Relaxed structures: CaCdS2O8

Films of CaCdS2O8 with (010) faces were cut to different thicknesses. Each has the bulk's composition, and bare surfaces. Indices refer to the conventional cell of the ordered crystal (Amm2). The in-plane lattice was held at the bulk's, and all atoms relaxed.

The (010) surface of CaCdS2O8 (Amm2), 3.5 Å film, relaxed in PBEsol (Quantum ESPRESSO):
12
Lattice="6.21 0 0 0 6.9372 0 0 0 15.3993" pbc="T T F"
O 3.011 0 6.5
O 3.206 3.469 6.505
S 2.133 0 7.7
Cd 5.045 0 7.7
O 1.18 1.171 7.7
O 5.054 2.303 7.7
Ca 1.107 3.469 7.7
S 4.072 3.469 7.7
O 5.054 4.634 7.7
O 1.18 5.766 7.7
O 3.011 0 8.899
O 3.206 3.469 8.894

The (010) surface of CaCdS2O8 (Amm2), 6.9 Å film, relaxed in PBEsol (Quantum ESPRESSO):
24
Lattice="6.21 0 0 0 6.9372 0 0 0 18.8547" pbc="T T F"
O 3.076 3.469 6.515
O 3.187 0 6.625
O 1.209 1.179 7.517
O 5.03 2.298 7.499
O 5.03 4.639 7.499
O 1.209 5.758 7.517
S 2.113 0 7.64
S 4.088 3.469 7.572
Cd 5.145 0 7.792
Ca 1.009 3.469 7.769
O 3.355 3.469 8.885
O 2.81 0 8.979
O 5.915 0 9.876
O 0.25 3.469 9.97
Cd 2.04 0 11.063
Ca 4.114 3.469 11.085
S 5.218 0 11.214
O 4.314 1.179 11.337
S 0.983 3.469 11.283
O 4.314 5.758 11.337
O 1.925 2.298 11.356
O 1.925 4.639 11.356
O 0.082 0 12.23
O 6.181 3.469 12.339

The (010) surface of CaCdS2O8 (Amm2), 10.4 Å film, relaxed in PBEsol (Quantum ESPRESSO):
36
Lattice="6.21 0 0 0 6.9372 0 0 0 22.31" pbc="T T F"
O 3.093 3.469 6.505
O 3.215 0 6.66
O 1.228 1.177 7.543
O 5.037 2.298 7.511
O 5.037 4.639 7.511
O 1.228 5.76 7.543
S 4.089 3.469 7.579
S 2.141 0 7.676
Ca 1.01 3.469 7.745
Cd 5.195 0 7.82
O 3.338 3.469 8.876
O 2.826 0 9.012
O 6.086 0 9.956
O 0.073 3.469 9.957
Cd 2.06 0 11.155
S 5.184 0 11.155
O 4.317 1.194 11.155
O 1.862 2.289 11.155
S 0.954 3.469 11.155
Ca 4.034 3.469 11.155
O 1.862 4.648 11.155
O 4.317 5.743 11.155
O 6.086 0 12.354
O 0.073 3.469 12.353
O 2.826 0 13.298
O 3.338 3.469 13.434
Cd 5.195 0 14.49
S 2.141 0 14.634
Ca 1.01 3.469 14.565
S 4.089 3.469 14.731
O 1.228 1.177 14.767
O 5.037 2.298 14.799
O 5.037 4.639 14.799
O 1.228 5.76 14.767
O 3.215 0 15.65
O 3.093 3.469 15.805
